Computed properties of CrNi2Ag (P4/mmm)

This crystal was derived from VPd2Ag (P4/mmm) by replacing Pd by Ni, then replacing V by Cr.

Method
The geometry is from r2SCAN (our DFT code, 500 eV cutoff) under symmetry constraints. Single-point runs followed with RPA@r2SCAN (VASP). Values from the hybrid HSE06 (our DFT code) and PBEsol (our DFT code) follow a separate relaxation.

Computing times, on virtual CPUs of a shared Intel Xeon server
Method | k-points | One run
r2SCAN (our DFT code) | 15×15×6 | 1.9 min on 1 CPU
PBEsol (our DFT code) | 15×15×6 | 75 s on 1 CPU
r2SCAN+rVV10 (our DFT code) | 15×15×6 | 2.7 min on 1 CPU
HSE06 (our DFT code) | 12×12×5 | 1.7 min on 4 CPUs
RPA@r2SCAN (VASP) | n/a | not given
One run is the wall time to compute the 4-atom cell from scratch, at fixed geometry with those k-points, plus any analysis of its bands, orbitals and charges, which differs between methods. The RPA's time for a cell covers about twenty starts of its program, on the primitive cell and several k-meshes, which count as one run.

The properties listed below are for a state with no moment on Cr or Ni. The RPA's numerical error is about 5 meV per atom in a crystal with a clear gap and 15 in one without, or at times three times that, so it doesn't resolve smaller differences. Its formation energies count from magnetic elements whose own energies can be 0.1 to 0.2 eV per atom off. HSE06 tends to make a metal's bands too wide and its moments too large, so a GGA is often nearer to measurement. The density of states is a broadened average over interpolated bands, and can be 20% or more from the value at the Fermi level itself.

Properties
Property | Method and value
Formation energy (eV/atom) | r2SCAN gives 0.281, HSE06 gives 0.620, PBEsol gives 0.144, RPA@r2SCAN gives 0.173
Volume per atom (Å³) | r2SCAN gives 12.28, HSE06 gives 12.28, PBEsol gives 12.09
Bulk modulus (GPa) | PBEsol gives 199
Density of states at E_F (states/eV per atom) | r2SCAN gives 0.83, HSE06 gives 0.63, PBEsol gives 0.85
Shear modulus (GPa) | PBEsol gives 81
Debye temperature from elasticity (K) | PBEsol gives 423

It has no band gap in r2SCAN, and the states at the Fermi level are mainly Cr d and Ni d. It has none in HSE06 either. The machine-learned potential MACE-MPA-0 disagrees on the bulk modulus, giving 143 GPa.

Stability
At 0 K, r2SCAN finds no imaginary vibration at the zone centre. In r2SCAN it is unstable against its elements.

Structure
The crystal is tetragonal, P4/mmm (No. 123), with a = 2.589 Å, c = 7.326 Å. Its sites are Cr 1a (0, 0, 0); Ni 2h (1/2, 1/2, 0.222); Ag 1b (0, 0, 1/2).